Relaxed structures: AgAlO2

In AgAlO2, one Al atom in 8 was replaced by V or Pd. All runs used one cell of 32 atoms, in which the atoms and the lattice relaxed.

V substituting for Al in AgAlO2 (P63/mmc), 1 in 8, spin-polarized, relaxed in r2SCAN (our DFT code) (doubtful):
{"group": "P-3m1", "cell": {"a": 5.804, "c": 12.267}, "sites": [["Ag", "2d", "1/3", "2/3", 0.7495], ["Ag", "6i", 0.1671, 0.3342, 0.2506], ["Al", "1b", 0, 0, 0.5], ["Al", "3e", 0, 0.5, 0], ["Al", "3f", 0, 0.5, 0.5], ["O", "2d", "1/3", "2/3", 0.5774], ["O", "2d", "1/3", "2/3", 0.921], ["O", "6i", 0.1666, 0.3332, 0.4226], ["O", "6i", 0.1737, 0.3474, 0.079], ["V", "1a", 0, 0, 0]]}

V substituting for Al in AgAlO2 (P63/mmc), 1 in 8, spin-polarized, relaxed in PBEsol (our DFT code):
{"group": "P-3m1", "cell": {"a": 5.783, "c": 12.258}, "sites": [["Ag", "2d", "1/3", "2/3", 0.7497], ["Ag", "6i", 0.1672, 0.3344, 0.2512], ["Al", "1b", 0, 0, 0.5], ["Al", "3e", 0, 0.5, 0], ["Al", "3f", 0, 0.5, 0.5], ["O", "2d", "1/3", "2/3", 0.5782], ["O", "2d", "1/3", "2/3", 0.9219], ["O", "6i", 0.1666, 0.3333, 0.4222], ["O", "6i", 0.1708, 0.3416, 0.0797], ["V", "1a", 0, 0, 0]]}

V substituting for Al in AgAlO2 (P63/mmc), 1 in 8, spin-polarized, relaxed in r2SCAN+rVV10 (our DFT code):
{"group": "P-3m1", "cell": {"a": 5.783, "c": 12.242}, "sites": [["Ag", "2d", "1/3", "2/3", 0.7495], ["Ag", "6i", 0.1671, 0.3341, 0.2506], ["Al", "1b", 0, 0, 0.5], ["Al", "3e", 0, 0.5, 0], ["Al", "3f", 0, 0.5, 0.5], ["O", "2d", "1/3", "2/3", 0.5776], ["O", "2d", "1/3", "2/3", 0.9209], ["O", "6i", 0.1666, 0.3332, 0.4224], ["O", "6i", 0.1737, 0.3475, 0.0792], ["V", "1a", 0, 0, 0]]}

V substituting for Al in AgAlO2 (P63/mmc), 1 in 8, spin-polarized, relaxed in HSE06 (VASP):
{"group": "P-3m1", "cell": {"a": 5.829, "c": 12.211}, "sites": [["Ag", "2d", "1/3", "2/3", 0.7493], ["Ag", "6i", 0.167, 0.3341, 0.2505], ["Al", "1b", 0, 0, 0.5], ["Al", "3e", 0, 0.5, 0], ["Al", "3f", 0, 0.5, 0.5], ["O", "2d", "1/3", "2/3", 0.5775], ["O", "2d", "1/3", "2/3", 0.9202], ["O", "6i", 0.1666, 0.3332, 0.4225], ["O", "6i", 0.1743, 0.3485, 0.079], ["V", "1a", 0, 0, 0]]}

Pd substituting for Al in AgAlO2 (P63/mmc), 1 in 8, spin-polarized, relaxed in r2SCAN (our DFT code):
{"group": "P-3m1", "cell": {"a": 5.824, "c": 12.304}, "sites": [["Ag", "2d", "1/3", "2/3", 0.7491], ["Ag", "6i", 0.1677, 0.3354, 0.2517], ["Al", "1b", 0, 0, 0.5], ["Al", "3e", 0, 0.5, 0], ["Al", "3f", 0, 0.5, 0.5], ["O", "2d", "1/3", "2/3", 0.5772], ["O", "2d", "1/3", "2/3", 0.9204], ["O", "6i", 0.1665, 0.3331, 0.4232], ["O", "6i", 0.1789, 0.3577, 0.0809], ["Pd", "1a", 0, 0, 0]]}

Pd substituting for Al in AgAlO2 (P63/mmc), 1 in 8, spin-polarized, relaxed in PBEsol (our DFT code) (doubtful):
{"group": "P-3m1", "cell": {"a": 5.817, "c": 12.246}, "sites": [["Ag", "2d", "1/3", "2/3", 0.7492], ["Ag", "6i", 0.1679, 0.3359, 0.2519], ["Al", "1b", 0, 0, 0.5], ["Al", "3e", 0, 0.5, 0], ["Al", "3f", 0, 0.5, 0.5], ["O", "2d", "1/3", "2/3", 0.578], ["O", "2d", "1/3", "2/3", 0.9201], ["O", "6i", 0.1665, 0.3331, 0.4226], ["O", "6i", 0.1778, 0.3557, 0.0815], ["Pd", "1a", 0, 0, 0]]}

Pd substituting for Al in AgAlO2 (P63/mmc), 1 in 8, spin-polarized, relaxed in r2SCAN+rVV10 (our DFT code):
{"group": "P-3m1", "cell": {"a": 5.803, "c": 12.277}, "sites": [["Ag", "2d", "1/3", "2/3", 0.7492], ["Ag", "6i", 0.1676, 0.3352, 0.2517], ["Al", "1b", 0, 0, 0.5], ["Al", "3e", 0, 0.5, 0], ["Al", "3f", 0, 0.5, 0.5], ["O", "2d", "1/3", "2/3", 0.5774], ["O", "2d", "1/3", "2/3", 0.9203], ["O", "6i", 0.1665, 0.3331, 0.4229], ["O", "6i", 0.1789, 0.3577, 0.0812], ["Pd", "1a", 0, 0, 0]]}

Pd substituting for Al in AgAlO2 (P63/mmc), 1 in 8, spin-polarized, relaxed in HSE06 (VASP):
{"group": "P-3m1", "cell": {"a": 5.84, "c": 12.261}, "sites": [["Ag", "2d", "1/3", "2/3", 0.749], ["Ag", "6i", 0.1679, 0.3358, 0.2516], ["Al", "1b", 0, 0, 0.5], ["Al", "3e", 0, 0.5, 0], ["Al", "3f", 0, 0.5, 0.5], ["O", "2d", "1/3", "2/3", 0.5774], ["O", "2d", "1/3", "2/3", 0.92], ["O", "6i", 0.1665, 0.3331, 0.423], ["O", "6i", 0.1781, 0.3561, 0.0806], ["Pd", "1a", 0, 0, 0]]}
